Relaxed structures: SrSc2FeO6

One point defect at a time was put into SrSc2FeO6: O vacancy; Sc vacancy. The perfect cell has 30 atoms. Its lattice was held, and the atoms relaxed.

SrSc2FeO6 (R-3), spin-polarized, relaxed in r2SCAN:
{"group": "R-3", "cell": {"a": 5.637, "c": 13.997}, "sites": [["Fe", "3a", 0, 0, 0], ["O", "18f", 0.0339, 0.2878, 0.9143], ["Sc", "6c", 0, 0, 0.2001], ["Sr", "3b", 0, 0, 0.5]]}

SrSc2FeO6 (R-3), spin-polarized, relaxed in PBEsol (doubtful):
{"group": "R-3", "cell": {"a": 5.593, "c": 13.558}, "sites": [["Fe", "3a", 0, 0, 0], ["O", "18f", 0.0329, 0.2849, 0.9164], ["Sc", "6c", 0, 0, 0.2004], ["Sr", "3b", 0, 0, 0.5]]}

A neutral Sc vacancy in SrSc2FeO6 (R-3), 30-atom cell, spin-polarized, relaxed in r2SCAN:
29
Lattice="-5.6367 0 0 2.8184 -4.8815 0 0 0 13.9966" pbc="T T T"
O 1.339 -4.642 0.931
O -1.871 -3.72 0.931
O 0.532 -1.401 0.931
Sc 0 -3.254 1.627
Sc 0 0 2.375
O -1.054 -4.266 3.334
O 1.403 -3.661 3.334
O -0.349 -1.835 3.334
Sr -2.818 -1.627 3.592
Fe 0 -3.254 4.49
O 0.266 -4.724 5.585
O -1.406 -2.75 5.585
O 1.14 -2.289 5.585
Sc -2.818 -1.627 6.694
Sc 0 -3.254 7.216
O -3.801 -2.803 8.129
O -1.309 -1.89 8.129
O -3.345 -0.188 8.129
Sr 0 0 9.191
Fe -2.818 -1.627 9.423
O -2.105 -2.873 10.434
O -4.254 -1.622 10.434
O -2.096 -0.386 10.434
Sr 0 -3.254 11.709
Sc -2.818 -1.627 12.179
O -3.397 -3.453 12.777
O -0.948 -1.216 12.777
O -4.11 -0.213 12.777
Fe 0 0 13.689

A neutral Sc vacancy in SrSc2FeO6 (R-3), 30-atom cell, spin-polarized, relaxed in PBEsol:
29
Lattice="-5.5926 0 0 2.7963 -4.8433 0 0 0 13.5578" pbc="T T T"
O 1.269 -4.764 0.921
O -1.964 -3.56 0.921
O 0.695 -1.362 0.921
Sc 0 -3.229 1.454
Sc 0 0 2.318
O -1.024 -4.251 3.191
O 1.397 -3.605 3.191
O -0.373 -1.831 3.191
Sr -2.796 -1.614 3.319
Fe 0 -3.229 4.309
O 0.291 -4.702 5.407
O -1.421 -2.744 5.407
O 1.13 -2.24 5.407
Sc -2.796 -1.614 6.482
Sc 0 -3.229 6.97
O -3.855 -2.715 7.956
O -1.314 -1.981 7.956
O -3.22 -0.147 7.956
Sr 0 0 8.743
Fe -2.796 -1.614 9.217
O -2.303 -2.959 10.223
O -4.207 -1.369 10.223
O -1.879 -0.515 10.223
Sr 0 -3.229 10.95
Sc -2.796 -1.614 11.994
O -3.552 -3.461 12.404
O -0.819 -1.346 12.404
O -4.017 -0.037 12.404
Fe 0 0 13.243
